Tetragonal TaTiV2Pd12 from first principles

This crystal was modelled from TiVPd6 (P4/mmm) by replacing 50% of the Ti by Zr in an ordered pattern, then replacing Zr by Ta.

Method
We optimised the atoms and lattice with plane-wave PBEsol in VASP, keeping the symmetry. We then ran r2SCAN (VASP) on the result. For comparison we relaxed it with the machine-learned potential MACE-MPA-0.

Computing times, on virtual CPUs of a shared Intel Xeon server
Method | k-points | One run
PBEsol (VASP) | 6×6×6 | not given
r2SCAN (VASP) | 6×6×6 | not given
r2SCAN-L (VASP) | 6×6×6 | not given
MACE-MPA-0 | n/a | under 1 s on 1 CPU
PBEsol+DMFT (w2dynamics) | 6×6×6 | 14 min on 16 CPUs
One run is the wall time to compute the 16-atom cell from scratch, at fixed geometry with those k-points, plus any analysis of its bands, orbitals and charges, which differs between methods. DMFT's k-points and times are for primitive cells, which can have fewer atoms, and one run covers its bands and all the iterations of its loop.

Bulk TaTiV2Pd12 was computed with parallel spins. At its relaxed geometry under PBEsol, one antiparallel start ends about 35 meV per magnetic atom higher, and no other order was tried.

Structure
The crystal is tetragonal (I4/mmm). Its primitive cell in extended XYZ format, in Å:
16
Lattice="-3.8695 3.8695 0 -3.8695 -3.8695 0 3.8695 0 7.7356" pbc="T T T"
Ta 0 0 0
Ti -3.869 0 0
V 0 0 3.848
V -3.869 0 3.887
Pd -1.935 -1.935 0
Pd -1.935 1.935 0
Pd -1.935 -1.935 3.868
Pd -1.935 1.935 3.868
Pd -3.869 -1.933 1.929
Pd -3.869 1.933 1.929
Pd 0 1.933 5.807
Pd 0 -1.933 5.807
Pd -5.802 0 1.929
Pd -1.937 0 1.929
Pd 1.933 0 5.807
Pd -1.933 0 5.807

Properties
Property | Method and value
Formation energy (eV/atom) | PBEsol gives −0.406, MACE-MPA-0 gives −0.394
Spin moment per atom (μB) | PBEsol gives 0.22, r2SCAN gives 0.23
Volume per atom (Å³) | PBEsol gives 14.48, MACE-MPA-0 gives 15.18
Bulk modulus (GPa) | MACE-MPA-0 gives 187

It has no band gap in PBEsol, and the states at the Fermi level are mainly V d and Pd d. Dynamical mean-field theory (PBEsol+DMFT in w2dynamics; U = 5.1 eV and J = 0.7 eV on Pd d; U = 3.7 eV and J = 0.57 eV on Ti d; U = 4.9 eV and J = 0.64 eV on V d) describes the paramagnet at 600 K. Such results depend on U and J. The paramagnet is a metal whose carriers scatter strongly off the large moments of V, so no mass enhancement is given. It has unscreened d moments of up to 2.3 μB.

Stability
At 0 K, MACE-MPA-0 finds no imaginary vibration in a supercell of 64 atoms.